Relaxed structures: Hf2Zr3MoN6

One point defect at a time was put into Hf2Zr3MoN6: Hf vacancy; Mo-on-Hf antisite. The perfect cell has 36 atoms. Its lattice was held, and the atoms relaxed.

Hf2Zr3MoN6 (P31m), relaxed in r2SCAN (VASP):
{"group": "P31m", "cell": {"a": 5.377, "c": 5.516}, "sites": [["Hf", "2b", "1/3", "2/3", 0], ["Mo", "1a", 0, 0, 0.0001], ["N", "3c", 0, 0.6651, 0.2447], ["N", "3c", 0, 0.6651, 0.7554], ["Zr", "3c", 0, 0.325, 0.5]]}

Hf2Zr3MoN6 (P31m), relaxed in PBEsol (VASP):
{"group": "P31m", "cell": {"a": 5.344, "c": 5.467}, "sites": [["Hf", "2b", "1/3", "2/3", 0.0001], ["Mo", "1a", 0, 0, 0.9999], ["N", "3c", 0, 0.6683, 0.756], ["N", "3c", 0, 0.6684, 0.244], ["Zr", "3c", 0, 0.3287, 0.5]]}

A neutral Hf vacancy in Hf2Zr3MoN6 (P31m), 36-atom cell, relaxed in r2SCAN (VASP):
{"group": "R3", "cell": {"a": 9.313, "c": 16.548}, "sites": [["Hf", "3a", 0, 0, 0.0018], ["Hf", "3a", 0, 0, 0.6655], ["Hf", "9b", 0.0035, 0.662, 0.9998], ["Mo", "9b", 0.0061, 0.3368, 0.3333], ["N", "9b", 0.0952, 0.5451, 0.9153], ["N", "9b", 0.0963, 0.5457, 0.083], ["N", "9b", 0.1079, 0.5529, 0.5867], ["N", "9b", 0.1094, 0.8882, 0.5844], ["N", "9b", 0.1099, 0.2234, 0.0814], ["N", "9b", 0.1101, 0.5564, 0.4155], ["Zr", "9b", 0.2164, 0.1074, 0.1721], ["Zr", "9b", 0.2165, 0.1078, 0.4939], ["Zr", "9b", 0.2183, 0.1079, 0.8345]]}

A neutral Hf vacancy in Hf2Zr3MoN6 (P31m), 36-atom cell, relaxed in PBEsol (VASP):
{"group": "R3", "cell": {"a": 9.256, "c": 16.4}, "sites": [["Hf", "3a", 0, 0, 0.0018], ["Hf", "3a", 0, 0, 0.6656], ["Hf", "9b", 0.0039, 0.6627, 0.9998], ["Mo", "9b", 0.0055, 0.3356, 0.3333], ["N", "9b", 0.0964, 0.5446, 0.9159], ["N", "9b", 0.0976, 0.5452, 0.0823], ["N", "9b", 0.1076, 0.5514, 0.587], ["N", "9b", 0.1088, 0.2238, 0.0813], ["N", "9b", 0.1093, 0.5547, 0.4152], ["N", "9b", 0.1109, 0.2219, 0.5846], ["Zr", "9b", 0.2174, 0.1087, 0.4943], ["Zr", "9b", 0.2179, 0.1091, 0.1716], ["Zr", "9b", 0.2192, 0.1086, 0.8344]]}

A neutral Mo-on-Hf antisite in Hf2Zr3MoN6 (P31m), 36-atom cell, relaxed in r2SCAN (VASP):
{"group": "R3", "cell": {"a": 9.313, "c": 16.548}, "sites": [["Hf", "3a", 0, 0, 0.0002], ["Hf", "3a", 0, 0, 0.6665], ["Hf", "9b", 0.0002, 0.6689, 0.3333], ["Mo", "3a", 0, 0, 0.3335], ["Mo", "9b", 0.0005, 0.3288, 0.3334], ["N", "9b", 0.1084, 0.891, 0.2532], ["N", "9b", 0.1088, 0.2176, 0.4135], ["N", "9b", 0.1096, 0.5549, 0.5856], ["N", "9b", 0.1099, 0.5556, 0.7477], ["N", "9b", 0.1103, 0.5551, 0.2523], ["N", "9b", 0.1103, 0.5551, 0.4142], ["Zr", "9b", 0.2162, 0.4435, 0.1668], ["Zr", "9b", 0.2163, 0.4426, 0.833], ["Zr", "9b", 0.2166, 0.4436, 0.5001]]}

A neutral Mo-on-Hf antisite in Hf2Zr3MoN6 (P31m), 36-atom cell, relaxed in PBEsol (VASP):
{"group": "R3", "cell": {"a": 9.256, "c": 16.4}, "sites": [["Hf", "3a", 0, 0, 0.0002], ["Hf", "3a", 0, 0, 0.6664], ["Hf", "9b", 0.0023, 0.6668, 0], ["Mo", "3a", 0, 0, 0.3335], ["Mo", "9b", 0.0042, 0.3374, 0], ["N", "9b", 0.1071, 0.2174, 0.4134], ["N", "9b", 0.1074, 0.2173, 0.2535], ["N", "9b", 0.109, 0.5536, 0.7477], ["N", "9b", 0.1091, 0.5532, 0.5856], ["N", "9b", 0.1092, 0.553, 0.2524], ["N", "9b", 0.1094, 0.5531, 0.4141], ["Zr", "9b", 0.2186, 0.4437, 0.1671], ["Zr", "9b", 0.2187, 0.4433, 0.833], ["Zr", "9b", 0.2187, 0.4437, 0.4999]]}
